Relaxed structures: WMoSe3Te

In WMoSe3Te, one Mo atom in 4 was replaced by V, Sb or Bi. All runs used one cell of 24 atoms, in which the atoms and the lattice relaxed.

V substituting for Mo in WMoSe3Te (P3m1), 1 in 4, relaxed in PBE+D3(BJ) (VASP):
{"group": "P3m1", "cell": {"a": 6.688, "c": 12.806}, "sites": [["Mo", "3d", 0.5003, 0.0006, 0.7455], ["Se", "1a", 0, 0, 0.3891], ["Se", "1c", "2/3", "1/3", 0.6175], ["Se", "1c", "2/3", "1/3", 0.8741], ["Se", "3d", 0.0003, 0.5002, 0.3894], ["Se", "3d", 0.1636, 0.3272, 0.6201], ["Se", "3d", 0.1637, 0.3275, 0.8719], ["Te", "1a", 0, 0, 0.1122], ["Te", "3d", 0.0001, 0.5, 0.112], ["V", "1a", 0, 0, 0.7455], ["W", "1c", "2/3", "1/3", 0.2613], ["W", "3d", 0.1667, 0.3335, 0.2612]]}

Sb substituting for Mo in WMoSe3Te (P3m1), 1 in 4, spin-polarized, relaxed in PBE+D3(BJ) (VASP):
{"group": "P3m1", "cell": {"a": 6.858, "c": 12.773}, "sites": [["Mo", "3d", 0.0062, 0.5031, 0.7469], ["Sb", "1a", 0, 0, 0.7442], ["Se", "1a", 0, 0, 0.3869], ["Se", "1c", "2/3", "1/3", 0.622], ["Se", "1c", "2/3", "1/3", 0.8718], ["Se", "3d", 0.1762, 0.3525, 0.8774], ["Se", "3d", 0.1779, 0.3557, 0.6151], ["Se", "3d", 0.5, 0, 0.3867], ["Te", "1a", 0, 0, 0.1137], ["Te", "3d", 0.5001, 0.0002, 0.1139], ["W", "1c", "2/3", "1/3", 0.2604], ["W", "3d", 0.1666, 0.3331, 0.2603]]}

Bi substituting for Mo in WMoSe3Te (P3m1), 1 in 4, relaxed in PBE+D3(BJ) (VASP):
{"group": "P3m1", "cell": {"a": 6.895, "c": 12.752}, "sites": [["Bi", "1a", 0, 0, 0.7441], ["Mo", "3d", 0.0097, 0.5049, 0.7468], ["Se", "1a", 0, 0, 0.3867], ["Se", "1c", "2/3", "1/3", 0.6232], ["Se", "1c", "2/3", "1/3", 0.8704], ["Se", "3d", 0.1809, 0.3619, 0.8805], ["Se", "3d", 0.1829, 0.3657, 0.6119], ["Se", "3d", 0.5001, 0.0002, 0.3863], ["Te", "1a", 0, 0, 0.1141], ["Te", "3d", 0.5002, 0.0004, 0.1144], ["W", "1c", "2/3", "1/3", 0.2605], ["W", "3d", 0.1666, 0.3333, 0.2604]]}
